Relaxed structures: CaRh2

In CaRh2, one Ca atom in 8 was replaced by Mg, Cd or Ta. All runs used one cell of 24 atoms, in which the atoms and the lattice relaxed.

Mg substituting for Ca in CaRh2 (Fd-3m), 1 in 8, relaxed in r2SCAN (VASP):
{"group": "P-43m", "cell": {"a": 7.483}, "sites": [["Ca", "3c", 0, 0.5, 0.5], ["Ca", "4e", 0.2497, 0.2497, 0.7503], ["Mg", "1a", 0, 0, 0], ["Rh", "4e", 0.3758, 0.3758, 0.3758], ["Rh", "12i", 0.1204, 0.1204, 0.3647]]}

Mg substituting for Ca in CaRh2 (Fd-3m), 1 in 8, relaxed in PBEsol (VASP):
{"group": "P-43m", "cell": {"a": 7.424}, "sites": [["Ca", "3c", 0, 0.5, 0.5], ["Ca", "4e", 0.2499, 0.2499, 0.7501], ["Mg", "1a", 0, 0, 0], ["Rh", "4e", 0.3757, 0.3757, 0.3757], ["Rh", "12i", 0.1207, 0.1207, 0.3655]]}

Cd substituting for Ca in CaRh2 (Fd-3m), 1 in 8, relaxed in r2SCAN (VASP):
{"group": "P-43m", "cell": {"a": 7.489}, "sites": [["Ca", "3c", 0, 0.5, 0.5], ["Ca", "4e", 0.2485, 0.2485, 0.7515], ["Cd", "1a", 0, 0, 0], ["Rh", "4e", 0.3758, 0.3758, 0.3758], ["Rh", "12i", 0.1214, 0.1214, 0.3667]]}

Cd substituting for Ca in CaRh2 (Fd-3m), 1 in 8, relaxed in PBEsol (VASP):
{"group": "P-43m", "cell": {"a": 7.428}, "sites": [["Ca", "3c", 0, 0.5, 0.5], ["Ca", "4e", 0.2487, 0.2487, 0.7513], ["Cd", "1a", 0, 0, 0], ["Rh", "4e", 0.3757, 0.3757, 0.3757], ["Rh", "12i", 0.1214, 0.1214, 0.367]]}

Ta substituting for Ca in CaRh2 (Fd-3m), 1 in 8, relaxed in r2SCAN (VASP):
{"group": "P-43m", "cell": {"a": 7.47}, "sites": [["Ca", "3c", 0, 0.5, 0.5], ["Ca", "4e", 0.2533, 0.2533, 0.7467], ["Rh", "4e", 0.3736, 0.3736, 0.3736], ["Rh", "12i", 0.1185, 0.1185, 0.3621], ["Ta", "1a", 0, 0, 0]]}

Ta substituting for Ca in CaRh2 (Fd-3m), 1 in 8, relaxed in PBEsol (VASP):
{"group": "P-43m", "cell": {"a": 7.412}, "sites": [["Ca", "3c", 0, 0.5, 0.5], ["Ca", "4e", 0.2532, 0.2532, 0.7468], ["Rh", "4e", 0.3737, 0.3737, 0.3737], ["Rh", "12i", 0.1189, 0.1189, 0.3629], ["Ta", "1a", 0, 0, 0]]}
